Tetragonal Co2NiCu from first principles

The starting structure is that of Co3Cu (I4/mmm), with 1/3 of the Co replaced by Ni in one ordered arrangement.

We optimised the atoms and lattice with plane-wave PBEsol in our DFT code, keeping the symmetry. We then ran the hybrid HSE06 (our DFT code) on the result. For comparison we relaxed it with the machine-learned potential MACE-MPA-0.

Computing times, on virtual CPUs of a shared AMD EPYC server
Method | k-points | One run
PBEsol (our DFT code) | 13×13×13 | 1.7 min on 1 CPU
r2SCAN (VASP) | 13×13×13 | not given
OFR2 (VASP) | 13×13×13 | not given
HSE06 (our DFT code) | 12×12×12 | 1.8 min on 16 CPUs
HSE12s (our DFT code) | 12×12×12 | 96 s on 16 CPUs
MACE-MPA-0 | n/a | under 1 s on 1 CPU
PBEsol+DMFT (w2dynamics) | 10×10×10 | not given
One run is the wall time to compute the 4-atom cell from scratch, at fixed geometry with those k-points, plus any analysis of its bands, orbitals and charges, which differs between methods. DMFT's k-points and times are for primitive cells, which can have fewer atoms, and one run covers its bands and all the iterations of its loop.

HSE06 tends to make a metal's bands too wide and its moments too large, so a GGA is often nearer to measurement. The density of states is a broadened average over interpolated bands, and can be 20% or more from the value at the Fermi level itself. Bulk Co2NiCu was computed with parallel spins. At its relaxed geometry under PBEsol, one antiparallel start ends about 85 meV per magnetic atom higher, and no other order was tried.

data_Co2NiCu
_symmetry_space_group_name_H-M 'I-4m2'
_symmetry_Int_Tables_number 119
_cell_length_a 3.511
_cell_length_b 3.511
_cell_length_c 6.895
_cell_angle_alpha 90
_cell_angle_beta 90
_cell_angle_gamma 90
loop_
_atom_site_label
_atom_site_fract_x
_atom_site_fract_y
_atom_site_fract_z
Co1 0.5 0 0.25
Co2 0 0 0.5
Ni1 0 0.5 0.25
Cu1 0 0 0

Formation energy (eV/atom): PBEsol gives 0.093, MACE-MPA-0 gives 0.082
Spin moment per atom (μB): PBEsol gives 0.96, HSE06 gives 1.20
Volume per atom (Å³): PBEsol gives 10.62, MACE-MPA-0 gives 11.22
Bulk modulus (GPa): PBEsol gives 217, MACE-MPA-0 gives 185
Density of states at E_F (states/eV per atom): PBEsol gives 1.12, HSE06 gives 0.19
Shear modulus (GPa): PBEsol gives 93, MACE-MPA-0 gives 93

It has no band gap in PBEsol, and the states at the Fermi level are mainly Co d and Ni d. It has none in HSE06 or HSE12s either. The force field EAM disagrees on the shear modulus, giving 69 GPa. Dynamical mean-field theory (PBEsol+DMFT in w2dynamics; U = 7.3 eV and J = 0.88 eV on Co d; U = 8.5 eV and J = 0.93 eV on Ni d) describes the paramagnet at 600 K. Such results depend on U and J. The paramagnet is a metal whose quasiparticles are damped, so its mass enhancement is rough. It has a mass enhancement of 2.9 and unscreened d moments of up to 1.1 μB.

At 0 K, PBEsol finds no imaginary vibration at the zone centre. In PBEsol it is unstable against its elements.